Relaxed structures: Ta3Ti2V2C7

The amount of F in Ta3Ti2V2C7 was varied, by putting it in place of one C atom (next to 6 Ta) in cells of 42 and 14 atoms. In each cell the atoms and the lattice relaxed.

Ta3Ti2V2C7 (R-3m), relaxed in r2SCAN:
{"group": "R-3m", "cell": {"a": 3.078, "c": 52.411}, "sites": [["C", "3b", 0, 0, 0.5], ["C", "6c", 0, 0, 0.0693], ["C", "6c", 0, 0, 0.2163], ["C", "6c", 0, 0, 0.3579], ["Ta", "3a", 0, 0, 0], ["Ta", "6c", 0, 0, 0.1417], ["Ti", "6c", 0, 0, 0.4259], ["V", "6c", 0, 0, 0.2861]]}

Ta3Ti2V2C7 (R-3m), relaxed in HSE06:
{"group": "R-3m", "cell": {"a": 3.062, "c": 52.092}, "sites": [["C", "3b", 0, 0, 0.5], ["C", "6c", 0, 0, 0.0691], ["C", "6c", 0, 0, 0.2166], ["C", "6c", 0, 0, 0.3581], ["Ta", "3a", 0, 0, 0], ["Ta", "6c", 0, 0, 0.1417], ["Ti", "6c", 0, 0, 0.4257], ["V", "6c", 0, 0, 0.2862]]}

F substituting for C (next to 6 Ta) in Ta3Ti2V2C7 (R-3m), 4.76% F, relaxed in r2SCAN:
{"group": "C2/m", "cell": {"a": 5.37, "b": 9.304, "c": 17.544, "beta": 95.86}, "sites": [["C", "4h", 0, 0.3333, 0.5], ["C", "4i", 0.0691, 0.5, 0.2071], ["C", "4i", 0.1426, 0, 0.9268], ["C", "4i", 0.2234, 0.5, 0.6482], ["C", "8j", 0.0686, 0.1666, 0.2071], ["C", "8j", 0.1422, 0.3331, 0.9271], ["C", "8j", 0.2126, 0.163, 0.6482], ["F", "2c", 0, 0, 0.5], ["Ta", "2b", 0, 0.5, 0], ["Ta", "4g", 0, 0.1669, 0], ["Ta", "4i", 0.1011, 0.5, 0.4209], ["Ta", "8j", 0.1598, 0.1862, 0.4208], ["Ti", "4i", 0.0728, 0, 0.7187], ["Ti", "8j", 0.0765, 0.3335, 0.7285], ["V", "4i", 0.2044, 0, 0.1415], ["V", "8j", 0.2183, 0.3382, 0.1417]]}

F substituting for C (next to 6 Ta) in Ta3Ti2V2C7 (R-3m), 4.76% F, relaxed in PBEsol:
{"group": "C2/m", "cell": {"a": 5.335, "b": 9.242, "c": 17.426, "beta": 95.86}, "sites": [["C", "4h", 0, 0.3333, 0.5], ["C", "4i", 0.0688, 0.5, 0.2067], ["C", "4i", 0.1423, 0, 0.9263], ["C", "4i", 0.2235, 0.5, 0.6493], ["C", "8j", 0.0686, 0.1667, 0.2067], ["C", "8j", 0.1421, 0.3332, 0.9264], ["C", "8j", 0.2131, 0.1632, 0.6493], ["F", "2c", 0, 0, 0.5], ["Ta", "2b", 0, 0.5, 0], ["Ta", "4g", 0, 0.1669, 0], ["Ta", "4i", 0.1035, 0.5, 0.4206], ["Ta", "8j", 0.1585, 0.1849, 0.4206], ["Ti", "4i", 0.0732, 0, 0.7198], ["Ti", "8j", 0.0763, 0.3335, 0.7278], ["V", "4i", 0.2076, 0, 0.1414], ["V", "8j", 0.2169, 0.3365, 0.1416]]}

F substituting for C (next to 6 Ta) in Ta3Ti2V2C7 (R-3m), 4.76% F, relaxed in HSE06:
{"group": "C2/m", "cell": {"a": 5.346, "b": 9.264, "c": 17.445, "beta": 95.87}, "sites": [["C", "4h", 0, 0.3333, 0.5], ["C", "4i", 0.0698, 0.5, 0.207], ["C", "4i", 0.143, 0, 0.9268], ["C", "4i", 0.2234, 0.5, 0.6487], ["C", "8j", 0.0678, 0.1661, 0.2069], ["C", "8j", 0.1417, 0.3328, 0.9264], ["C", "8j", 0.213, 0.1632, 0.6488], ["F", "2c", 0, 0, 0.5], ["Ta", "2b", 0, 0.5, 0], ["Ta", "4g", 0, 0.1662, 0], ["Ta", "4i", 0.1018, 0.5, 0.421], ["Ta", "8j", 0.1595, 0.1858, 0.4209], ["Ti", "4i", 0.0729, 0, 0.7184], ["Ti", "8j", 0.0767, 0.3335, 0.7295], ["V", "4i", 0.1977, 0, 0.1415], ["V", "8j", 0.221, 0.3418, 0.1415]]}

F substituting for C (next to 6 Ta) in Ta3Ti2V2C7 (R-3m), 14.3% F, relaxed in r2SCAN:
14
Lattice="1.5234 2.6387 0 -1.5234 2.6387 0 0 -1.7591 18.6492" pbc="T T T"
C 0.095 1.704 1.293
V 0.095 3.463 2.517
C 0.095 -0.055 3.621
Ti 0.095 1.704 4.869
C 0.095 3.463 6.169
Ta 0.095 -0.055 7.347
F 0.095 -0.055 9.724
Ta 0.095 3.463 11.194
C 0.095 -0.055 12.433
Ti 0.095 1.704 13.764
C 0.095 3.463 14.977
V 0.095 -0.055 16.182
C 0.095 1.704 17.334
Ta -1.429 0.824 18.62

F substituting for C (next to 6 Ta) in Ta3Ti2V2C7 (R-3m), 14.3% F, relaxed in PBEsol:
14
Lattice="1.5149 2.6238 0 -1.5149 2.6238 0 0 -1.7492 18.5101" pbc="T T T"
C 0.094 1.694 1.295
V 0.094 3.444 2.499
C 0.094 -0.055 3.597
Ti 0.094 1.694 4.835
C 0.094 3.444 6.117
Ta 0.094 -0.055 7.292
F 0.094 -0.055 9.644
Ta 0.094 3.444 11.114
C 0.094 -0.055 12.345
Ti 0.094 1.694 13.657
C 0.094 3.444 14.867
V 0.094 -0.055 16.057
C 0.094 1.694 17.196
Ta -1.421 0.82 18.483

F substituting for C (next to 6 Ta) in Ta3Ti2V2C7 (R-3m), 14.3% F, relaxed in HSE06:
14
Lattice="1.5162 2.6261 0 -1.5162 2.6261 0 0 -1.7508 18.6328" pbc="T T T"
C 0.094 1.696 1.294
V 0.094 3.447 2.507
C 0.094 -0.055 3.588
Ti 0.094 1.696 4.829
C 0.094 3.447 6.119
Ta 0.094 -0.055 7.288
F 0.094 -0.055 9.771
Ta 0.094 3.447 11.211
C 0.094 -0.055 12.465
Ti 0.094 1.696 13.771
C 0.094 3.447 14.985
V 0.094 -0.055 16.184
C 0.094 1.696 17.311
Ta -1.422 0.821 18.598
